ZnSnPBi (Cc)

ZnSnPBi was built from ZnSnPSb (Cc) by replacing Sb by Bi.

Structure relaxed by PBEsol in the program VASP. Relaxed separately: the machine-learned potential PET-MAD-S 1.6, rMS-RPBEl (VASP) and r2SCAN (GPAW).

Computing times, on virtual CPUs of a shared AMD EPYC server
Method | k-points | One run
PBEsol (VASP) | 5×5×4 | not given
rMS-RPBEl (VASP) | 5×5×4 | not given
r2SCAN (GPAW) | 5×5×4 | 12 min on 8 CPUs
HSE06 (VASP) | 3×3×2 | not given
PET-MAD-S 1.6 | n/a | under 1 s on 1 CPU
One run is the wall time to compute the 8-atom cell from scratch, at fixed geometry with those k-points, plus any analysis of its bands, orbitals and charges, which differs between methods. Semilocal runs correct the energies, forces and stresses of HSE06 (VASP) for a coarse k-mesh, and a single run's time leaves them out.

Spin-orbit coupling is left out of the properties listed below, though the crystal holds Bi. The formation energy's elemental references include orthorhombic P. rMS-RPBEl is a regularised meta-GGA “made simple”, meant for molecules on metals.

The crystal is monoclinic (Cc). Its primitive cell in fractional coordinates:
a, b, c = 6.058, 6.058, 7.333 Å; α, β, γ = 114.1°, 114.1°, 90.16°
P 0.7904 0.5285 0.2495
P 0.5285 0.7904 0.7495
Zn 0.8273 0.1587 0.9958
Zn 0.1587 0.8273 0.4958
Sn 0.658 0.4304 0.5029
Sn 0.4304 0.658 0.0029
Bi 0.0315 0.2318 0.7517
Bi 0.2318 0.0315 0.2517

Band gap (eV): r2SCAN gives 0.13
Formation energy (eV/atom): PBEsol gives −0.009, PET-MAD-S 1.6 gives −0.079, rMS-RPBEl gives −0.001, r2SCAN gives −0.085
Volume per atom (Å³): PBEsol gives 27.45, PET-MAD-S 1.6 gives 27.94, rMS-RPBEl gives 28.38, r2SCAN gives 27.81
Bulk modulus (GPa): PBEsol gives 52, PET-MAD-S 1.6 gives 50
Shear modulus (GPa): PBEsol gives 26, PET-MAD-S 1.6 gives 27
Debye temperature from elasticity (K): PBEsol gives 222, PET-MAD-S 1.6 gives 226

At 0 K, PBEsol finds no imaginary vibration at the zone centre.